Crystal record: PdAuInSb (P3m1)

PdAuInSb was derived from PdAuSnSb (P3m1; itself made from PdAuSn2 by substitution) by replacing Sn by In.

Structure relaxed by PBEsol in a DFT program. Relaxed separately: the machine-learned potential PET-OMAD-S.

Computing times, on virtual CPUs of a shared Intel Xeon (Granite Rapids) server
Method | k-points | One run
PBEsol | 10×10×6 | 68 s on 1 CPU
r2SCAN | 10×10×6 | 95 s on 2 CPUs
PET-OMAD-S | n/a | under 1 s on 1 CPU
One run is the wall time to compute the 4-atom cell from scratch, at fixed geometry with those k-points, plus any analysis of its bands, orbitals and charges, which differs between methods.

The plasma energy is the unscreened one, from the bands' slopes on the Fermi surface, which was sampled on a fine grid of its own, and not on the k-mesh. It is not the plasmon's energy, which is shifted by transitions between bands. Among metals that have been measured, Drude fits to optical data mostly come within 10% of such values for simple and noble metals. They are up to about 40% lower for transition metals and their compounds, and lower still for strongly correlated ones. The mean over directions is a root mean square. Spin-orbit coupling can matter with Au: in tests on metals with 5d elements, it lowered the plasma energy by 5% typically and 17% at most. The resistivity is only the part that phonons cause in a perfect, ordered crystal, by the Boltzmann equation with harmonic phonons and no thermal expansion. In tests, half of 39 compounds measured 1.2 to 2 times PBEsol's, in part from their defects. A third measured more, carbides often several times as much, and a few somewhat less. Spin-orbit coupling is left out, and can matter with Au: in tests with Ta, W, Re, Ir and Pt, leaving it out put the resistivity 4 to 36% low. The mean over directions is the inverse of the mean conductivity, and is near a polycrystal's value.

Formation energy (eV/atom): PBEsol gives −0.335, PET-OMAD-S gives −0.319
Volume per atom (Å³): PBEsol gives 20.95, PET-OMAD-S gives 20.99
Resistivity from phonons at 300 K (mean over directions), in μΩ cm: PBEsol gives 14.9
Drude plasma energy (mean over directions), in eV: PBEsol gives 5.93

It has no band gap in PBEsol.

At 0 K, PBEsol finds no imaginary vibration in a supercell of 72 atoms.

The crystal is trigonal (P3m1). Its primitive cell in extended XYZ format, in Å:
4
Lattice="4.1631 0 0 -2.0816 3.6054 0 0 0 5.5834" pbc="T T T"
Pd 0 0 5.569
In 0 2.404 1.319
Sb 2.082 1.202 4.295
Au 0 0 2.775